Computed properties of Hg2Zn3Se3Te2 (Cm)

Hg2Zn3Se3Te2 was derived from Mg2Zn3Se3Te2 (Cm; itself made from ZnSe by substitution) by replacing Mg by Hg.

We optimised the atoms and lattice with plane-wave HSE06 in VASP, keeping the symmetry. We then ran TASK (GPAW) on the result. For comparison we relaxed it with r2SCAN (VASP) and the machine-learned potential PET-OMAD-S+D3(BJ).

Computing times, on virtual CPUs of a shared Intel Xeon server
Method | k-points | One run
HSE06 (VASP) | 3×3×3 | not given
r2SCAN (VASP) | 6×6×6 | not given
TASK (GPAW) | 6×6×6 | 10 min on 8 CPUs
B3LYP (VASP) | 4×4×4 | not given
PET-OMAD-S+D3(BJ) | n/a | under 1 s on 1 CPU
One run is the wall time to compute the 10-atom cell from scratch, at fixed geometry with those k-points, plus any analysis of its bands, orbitals and charges, which differs between methods. Semilocal runs correct the energies, forces and stresses of HSE06 (VASP) for a coarse k-mesh, and a single run's time leaves them out.

Spin-orbit coupling is left out of the properties listed below, though the crystal holds Hg and Te. TASK is a meta-GGA for band gaps, whose exchange depends strongly on the kinetic energy density, with LDA correlation. The HSE06 k-mesh is coarse, which can put its gap about 0.1 eV off.

Monoclinic, Cm (No. 8), with a = 14.203 Å, b = 4.278 Å, c = 10.507 Å, β = 119.6°
Hg 2a (0.8037, 0, 0.1968), 2a (0.1893, 0, 0.7883)
Zn 2a (0.9886, 0, 0.9859), 2a (0.6163, 0, 0.4111), 2a (0.3995, 0, 0.6160)
Se 2a (0.2051, 0, 0.5420), 2a (0.9877, 0, 0.7494), 2a (0.8005, 0, 0.9407)
Te 2a (0.5897, 0, 0.1420), 2a (0.4195, 0, 0.3778)

Band gap (eV): HSE06 gives 0.86, r2SCAN gives 0.39, TASK gives 1.02
Formation energy (eV/atom): HSE06 gives −0.553, r2SCAN gives −0.503, PET-OMAD-S+D3(BJ) gives −0.309
Volume per atom (Å³): HSE06 gives 27.75, r2SCAN gives 27.52, PET-OMAD-S+D3(BJ) gives 25.96
Bulk modulus (GPa): PET-OMAD-S+D3(BJ) gives 57
Harmonic-mean electron mass (m_e): r2SCAN gives 0.054
Harmonic-mean hole mass (m_e): r2SCAN gives 0.13

In HSE06 the gap is direct. Local-orbital PBEsol in the program GPAW disagrees on the band gap, giving 0.00 eV. LDA in the program GPAW disagrees on the band gap, giving 0.00 eV.

At 0 K, PET-OMAD-S+D3(BJ) finds a vibration that is very soft or unstable.